Relaxed structures: W5MoN6

One point defect at a time was put into W5MoN6: N vacancy (site 3 of 4); W vacancy (site 3 of 3). The perfect cell has 24 atoms. Its lattice was held, and the atoms relaxed.

A neutral N vacancy (site 3 of 4) in W5MoN6 (Pmm2), 24-atom cell, relaxed in PBE (VASP):
23
Lattice="-5.7324 0 0 2.8662 0 4.9836 0 8.7229 0" pbc="T T T"
Mo -2.866 0.015 0.006
W 0 5.838 0.01
Mo 0 8.7 0.023
N -2.866 4.36 1.642
N 0 1.404 1.673
N -2.866 1.48 1.662
N 0 4.397 1.657
N -2.866 7.261 1.692
W -4.292 2.907 2.502
W -1.44 2.907 2.502
W -1.42 5.836 2.482
W 1.42 5.836 2.482
W -1.415 8.697 2.493
W 1.415 8.697 2.493
N -1.454 7.233 4.133
N 1.454 7.233 4.133
N -1.422 1.497 4.151
N 1.422 1.497 4.151
N -1.421 4.358 4.158
N 1.421 4.358 4.158
W -2.866 2.896 4.966
W 0 2.914 4.98
W 0 5.846 4.972

A neutral W vacancy (site 3 of 3) in W5MoN6 (Pmm2), 24-atom cell, relaxed in PBE (VASP):
23
Lattice="-5.7324 0 0 2.8662 0 4.9836 0 8.7229 0" pbc="T T T"
Mo -2.824 -0.001 0.012
Mo -0.042 -0.001 0.012
W -2.838 5.816 0.011
W -0.028 5.816 0.011
N -2.848 4.415 1.649
N -0.018 4.415 1.649
N -2.847 1.413 1.661
N -0.019 1.413 1.661
N -2.871 7.25 1.677
N 0.004 7.25 1.677
W -1.433 0.002 2.466
W 1.433 0.111 2.502
W -1.433 2.909 2.493
W 1.433 5.731 2.499
W -1.433 5.813 2.468
N -1.433 1.559 4.139
N -1.433 7.238 4.146
N 1.433 7.211 4.132
N 1.433 1.444 4.157
N -1.433 4.309 4.154
N 1.433 4.407 4.17
W -2.867 2.899 4.974
W 0.001 2.899 4.974
